Crystal record: Mn4Fe3Ni (P-4m2)

The starting structure is that of Fe (Im-3m), with 1/2 of the Fe replaced by Mn and 1/8 of the Fe replaced by Ni in one ordered arrangement.

We optimised the atoms and lattice with plane-wave PBEsol in our DFT code, keeping the symmetry. We then ran r2SCAN (VASP) on the result. For comparison we relaxed it with the hybrid HSE06 (our DFT code) and the machine-learned potential SevenNet-l3i5.

Computing times, on virtual CPUs of a shared AMD EPYC server
Method | k-points | One run
PBEsol (our DFT code) | 11×11×5 | 2 min on 1 CPU
OFR2 (VASP) | 11×11×5 | not given
r2SCAN (VASP) | 11×11×5 | not given
HSE06 (our DFT code) | 9×9×4 | 5.1 min on 12 CPUs
SevenNet-l3i5 | n/a | under 1 s on 1 CPU
PBEsol+DMFT (w2dynamics) | 14×14×8 | not given
One run is the wall time to compute the 8-atom cell from scratch, at fixed geometry with those k-points, plus any analysis of its bands, orbitals and charges, which differs between methods. DMFT's k-points and times are for primitive cells, which can have fewer atoms, and one run covers its bands and all the iterations of its loop.

The formation energy's elemental references include antiferromagnetic fcc Mn. HSE06 tends to make a metal's bands too wide and its moments too large, so a GGA is often nearer to measurement. The density of states is a broadened average over interpolated bands, and can be 20% or more from the value at the Fermi level itself. The spins were started parallel, and another order may lie lower.

Property | Method and value
Formation energy (eV/atom) | SevenNet-l3i5 gives −0.012
Spin moment per atom (μB) | HSE06 gives 3.25, r2SCAN gives 2.41
Volume per atom (Å³) | SevenNet-l3i5 gives 10.70
Bulk modulus (GPa) | SevenNet-l3i5 gives 263
Density of states at E_F (states/eV per atom) | HSE06 gives 0.32, r2SCAN gives 1.13

OptB88-vdW in the program VASP disagrees on the spin moment per atom, giving 0.24 μB. The force field MEAM disagrees on the volume per atom, giving 12.03 Å³. Dynamical mean-field theory (PBEsol+DMFT in w2dynamics; U = 6.6 eV and J = 0.82 eV on Fe d; U = 6 eV and J = 0.76 eV on Mn d; U = 8.5 eV and J = 0.93 eV on Ni d) describes the paramagnet at 600 K. Such results depend on U and J. The paramagnet is a metal whose quasiparticles are damped, so its mass enhancement is rough. It has a mass enhancement of 2.2 and unscreened d moments of up to 1.3 μB.

At 0 K, SevenNet-l3i5 finds no imaginary vibration in a supercell of 64 atoms.

The crystal is tetragonal (P-4m2). Its primitive cell in POSCAR format:
Mn4Fe3Ni
1.0
3.4817 0 0
0 3.4817 0
0 0 6.9426
Mn Fe Ni
4 3 1
Direct
0.5 0 0.2531
0.5 0.5 0
0 0.5 0.7469
0.5 0.5 0.5
0.5 0 0.7474
0 0 0.5
0 0.5 0.2526
0 0 0